Relaxed structures: Zn3P2O8

In Zn3P2O8, a fraction x of the P atoms was replaced by As. Every composition used one cell of 13 atoms with 2 of these sites, and the atoms and the lattice relaxed.

Zn3P2O8 (P-1), relaxed in PBEsol+U (our DFT code):
{"group": "P-1", "cell": {"a": 4.949, "b": 5.158, "c": 6.511, "alpha": 72.95, "beta": 86.51, "gamma": 67.13}, "sites": [["O", "2i", 0.1346, 0.6795, 0.6705], ["O", "2i", 0.2378, 0.2266, 0.9913], ["O", "2i", 0.3447, 0.6274, 0.1787], ["O", "2i", 0.3934, 0.1621, 0.6304], ["P", "2i", 0.3521, 0.3649, 0.7758], ["Zn", "1a", 0, 0, 0], ["Zn", "2i", 0.2869, 0.2474, 0.3101]]}

Zn3P2O8 (P-1), relaxed in r2SCAN+D3(BJ) (our DFT code):
{"group": "P-1", "cell": {"a": 4.922, "b": 5.115, "c": 6.464, "alpha": 72.45, "beta": 86.05, "gamma": 67.44}, "sites": [["O", "2i", 0.1389, 0.684, 0.6689], ["O", "2i", 0.2368, 0.2291, 0.9912], ["O", "2i", 0.3429, 0.6265, 0.1807], ["O", "2i", 0.3924, 0.1654, 0.6303], ["P", "2i", 0.3536, 0.3683, 0.7747], ["Zn", "1a", 0, 0, 0], ["Zn", "2i", 0.2833, 0.2421, 0.3123]]}

Zn3AsPO8 (P1), relaxed in PBEsol (VASP):
13
Lattice="1.9216 -0.039 4.7199 5.1173 -0.0045 0.0346 1.9106 6.3168 -0.4429" pbc="T T T"
Zn 6.761 6.014 -0.185
O 5.332 4.427 0.251
O 1.505 0.019 1.032
Zn 2.344 1.918 1.167
As 4.1 4.962 1.35
O 2.777 3.892 1.544
O 4.111 1.056 1.666
O 6.095 2.351 2.614
O 4.809 5.16 2.896
P 4.908 1.397 2.978
Zn 6.59 4.273 3.08
O 5.496 0.07 3.543
O 3.987 2.096 3.97

Zn3AsPO8 (P1), relaxed in PBEsol+U (our DFT code):
13
Lattice="1.9252 -0.0455 4.7089 5.1254 -0.0119 0.0351 1.9045 6.3053 -0.4468" pbc="T T T"
Zn 6.759 5.982 -0.181
O 5.318 4.411 0.257
O 1.515 0.01 1.033
Zn 2.356 1.907 1.169
As 4.094 4.95 1.341
O 2.775 3.893 1.525
O 4.127 1.05 1.656
O 6.112 2.335 2.616
O 4.796 5.145 2.876
P 4.921 1.386 2.972
Zn 6.586 4.267 3.062
O 5.501 0.055 3.534
O 3.997 2.085 3.958

Zn3AsPO8 (P1), relaxed in r2SCAN+D3(BJ) (our DFT code):
13
Lattice="1.9075 -0.0073 4.6851 5.0976 0.0181 0.0272 1.9315 6.2414 -0.412" pbc="T T T"
Zn 6.789 5.977 -0.177
O 5.335 4.37 0.294
O 1.517 0.024 1.041
Zn 2.318 1.922 1.148
As 4.121 4.904 1.365
O 4.108 1.086 1.628
O 2.807 3.861 1.55
O 6.063 2.362 2.611
P 4.871 1.424 2.947
O 4.806 5.12 2.891
Zn 6.604 4.256 3.087
O 5.442 0.108 3.527
O 3.935 2.117 3.917

Zn3As2O8 (P-1), relaxed in PBEsol (VASP):
{"group": "P-1", "cell": {"a": 5.185, "b": 5.256, "c": 6.708, "alpha": 71.55, "beta": 87.07, "gamma": 67.19}, "sites": [["As", "2i", 0.3578, 0.3726, 0.7776], ["O", "2i", 0.1185, 0.7173, 0.6667], ["O", "2i", 0.2368, 0.206, 0.0061], ["O", "2i", 0.3247, 0.6146, 0.1704], ["O", "2i", 0.4059, 0.1625, 0.617], ["Zn", "1a", 0, 0, 0], ["Zn", "2i", 0.2767, 0.234, 0.3128]]}

Zn3As2O8 (P-1), relaxed in PBEsol+U (our DFT code):
{"group": "P-1", "cell": {"a": 5.168, "b": 5.266, "c": 6.693, "alpha": 71.71, "beta": 87.11, "gamma": 67.07}, "sites": [["As", "2i", 0.3572, 0.371, 0.7776], ["O", "2i", 0.1199, 0.7127, 0.6668], ["O", "2i", 0.2372, 0.2082, 0.0053], ["O", "2i", 0.3259, 0.6172, 0.171], ["O", "2i", 0.404, 0.1613, 0.6188], ["Zn", "1a", 0, 0, 0], ["Zn", "2i", 0.2782, 0.2367, 0.3119]]}

Zn3As2O8 (P-1), relaxed in r2SCAN+D3(BJ) (our DFT code):
{"group": "P-1", "cell": {"a": 5.134, "b": 5.223, "c": 6.636, "alpha": 71.06, "beta": 86.43, "gamma": 67.55}, "sites": [["As", "2i", 0.3587, 0.3756, 0.7759], ["O", "2i", 0.1251, 0.7173, 0.664], ["O", "2i", 0.2356, 0.2108, 0.005], ["O", "2i", 0.3244, 0.6152, 0.1732], ["O", "2i", 0.4034, 0.1652, 0.6187], ["Zn", "1a", 0, 0, 0], ["Zn", "2i", 0.2742, 0.2292, 0.3156]]}
